Relaxed structures: SrTiO3

One point defect at a time was put into SrTiO3: O vacancy (6-fold site); Ti vacancy; Li interstitial. The perfect cell has 40 atoms. Its lattice was held, and the atoms relaxed.

A neutral Li interstitial in SrTiO3 (I4/mcm), 40-atom cell, relaxed in PBEsol:
{"group": "C2/m", "cell": {"a": 17.439, "b": 7.76, "c": 7.76, "beta": 116.42}, "sites": [["Li", "2a", 0, 0, 0], ["O", "4g", 0, 0.2444, 0], ["O", "4h", 0, 0.2493, 0.5], ["O", "4i", 0.1198, 0, 0.1487], ["O", "4i", 0.1237, 0.5, 0.101], ["O", "4i", 0.1249, 0.5, 0.6521], ["O", "4i", 0.1261, 0, 0.6066], ["O", "8j", 0.125, 0.2258, 0.8755], ["O", "8j", 0.1259, 0.2755, 0.3776], ["O", "8j", 0.2491, 0.2462, 0.2485], ["Sr", "4i", 0.0004, 0.5, 0.2506], ["Sr", "4i", 0.0024, 0, 0.7085], ["Sr", "4i", 0.248, 0, 0.4985], ["Sr", "4i", 0.2492, 0, 0.9964], ["Ti", "8j", 0.125, 0.2512, 0.1255], ["Ti", "8j", 0.1273, 0.2547, 0.6277]]}
